Relaxed structures: Li3N

One point defect at a time was put into Li3N: Li vacancy (2-fold site); Li vacancy (6-fold site); N vacancy. The perfect cell has 32 atoms. Its lattice was held, and the atoms relaxed.

A neutral Li vacancy (2-fold site) in Li3N (P6/mmm), 32-atom cell, spin-polarized, relaxed in PBEsol (Quantum ESPRESSO):
{"group": "P6/mmm", "cell": {"a": 7.217, "c": 7.693}, "sites": [["Li", "1b", 0, 0, 0.5], ["Li", "3f", 0, 0.5, 0], ["Li", "3g", 0, 0.5, 0.5], ["Li", "4h", "1/3", "2/3", 0.2543], ["Li", "12o", 0.166, 0.3321, 0.2431], ["N", "2e", 0, 0, 0.2571], ["N", "6i", 0, 0.5, 0.2488]]}
